Relaxed structures: Pt4GeTe5

In Pt4GeTe5, every Te atom was replaced by S or Se. Each began in the structure of Pt4GeTe5, and the atoms and the lattice relaxed within its symmetry.

Pt4GeTe5 (R-3m), relaxed in HSE06:
{"group": "R-3m", "cell": {"a": 3.965, "c": 47.823}, "sites": [["Ge", "3a", 0, 0, 0], ["Pt", "6c", 0, 0, 0.1985], ["Pt", "6c", 0, 0, 0.4016], ["Te", "3b", 0, 0, 0.5], ["Te", "6c", 0, 0, 0.1013], ["Te", "6c", 0, 0, 0.2959]]}

Pt4GeS5 (R-3m), unstable to distortion according to a learned potential, relaxed in PBEsol:
{"group": "R-3m", "cell": {"a": 3.594, "c": 42.375}, "sites": [["Ge", "3a", 0, 0, 0], ["Pt", "6c", 0, 0, 0.1992], ["Pt", "6c", 0, 0, 0.4011], ["S", "3b", 0, 0, 0.5], ["S", "6c", 0, 0, 0.1012], ["S", "6c", 0, 0, 0.2966]]}

Pt4GeS5 (R-3m), unstable to distortion according to a learned potential, relaxed in HSE06:
{"group": "R-3m", "cell": {"a": 3.597, "c": 42.791}, "sites": [["Ge", "3a", 0, 0, 0], ["Pt", "6c", 0, 0, 0.1994], ["Pt", "6c", 0, 0, 0.4011], ["S", "3b", 0, 0, 0.5], ["S", "6c", 0, 0, 0.1012], ["S", "6c", 0, 0, 0.297]]}

Pt4GeSe5 (R-3m), unstable to distortion according to a learned potential, relaxed in PBEsol:
{"group": "R-3m", "cell": {"a": 3.758, "c": 44.593}, "sites": [["Ge", "3a", 0, 0, 0], ["Pt", "6c", 0, 0, 0.1987], ["Pt", "6c", 0, 0, 0.4014], ["Se", "3b", 0, 0, 0.5], ["Se", "6c", 0, 0, 0.1013], ["Se", "6c", 0, 0, 0.2959]]}

Pt4GeSe5 (R-3m), unstable to distortion according to a learned potential, relaxed in HSE06:
{"group": "R-3m", "cell": {"a": 3.768, "c": 44.791}, "sites": [["Ge", "3a", 0, 0, 0], ["Pt", "6c", 0, 0, 0.1989], ["Pt", "6c", 0, 0, 0.4013], ["Se", "3b", 0, 0, 0.5], ["Se", "6c", 0, 0, 0.1012], ["Se", "6c", 0, 0, 0.2962]]}
